Relaxed structures: In6GeS

Hydrostatic pressure was applied to In6GeS. The atoms and the lattice relaxed at each pressure.

In6GeS (P-6m2), unstable to distortion according to a learned potential, relaxed in PBE (VASP):
{"group": "P-6m2", "cell": {"a": 4.906, "c": 12.235}, "sites": [["Ge", "1a", 0, 0, 0], ["In", "1e", "2/3", "1/3", 0], ["In", "1f", "2/3", "1/3", 0.5], ["In", "2g", 0, 0, 0.2273], ["In", "2h", "1/3", "2/3", 0.2809], ["S", "1d", "1/3", "2/3", 0.5]]}

In6GeS (P-6m2), at 0.5 GPa, relaxed in PBE (VASP):
{"group": "P-6m2", "cell": {"a": 4.882, "c": 12.132}, "sites": [["Ge", "1a", 0, 0, 0], ["In", "1e", "2/3", "1/3", 0], ["In", "1f", "2/3", "1/3", 0.5], ["In", "2g", 0, 0, 0.2283], ["In", "2h", "1/3", "2/3", 0.2797], ["S", "1d", "1/3", "2/3", 0.5]]}

In6GeS (P-6m2), at 1 GPa, relaxed in PBE (VASP):
{"group": "P-6m2", "cell": {"a": 4.861, "c": 12.031}, "sites": [["Ge", "1a", 0, 0, 0], ["In", "1e", "2/3", "1/3", 0], ["In", "1f", "2/3", "1/3", 0.5], ["In", "2g", 0, 0, 0.2294], ["In", "2h", "1/3", "2/3", 0.2786], ["S", "1d", "1/3", "2/3", 0.5]]}

In6GeS (P-6m2), at 1.5 GPa, relaxed in PBE (VASP):
{"group": "P-6m2", "cell": {"a": 4.843, "c": 11.928}, "sites": [["Ge", "1a", 0, 0, 0], ["In", "1e", "2/3", "1/3", 0], ["In", "1f", "2/3", "1/3", 0.5], ["In", "2g", 0, 0, 0.2305], ["In", "2h", "1/3", "2/3", 0.2775], ["S", "1d", "1/3", "2/3", 0.5]]}

In6GeS (P-6m2), at 2 GPa, relaxed in PBE (VASP):
{"group": "P-6m2", "cell": {"a": 4.827, "c": 11.832}, "sites": [["Ge", "1a", 0, 0, 0], ["In", "1e", "2/3", "1/3", 0], ["In", "1f", "2/3", "1/3", 0.5], ["In", "2g", 0, 0, 0.2316], ["In", "2h", "1/3", "2/3", 0.2764], ["S", "1d", "1/3", "2/3", 0.5]]}
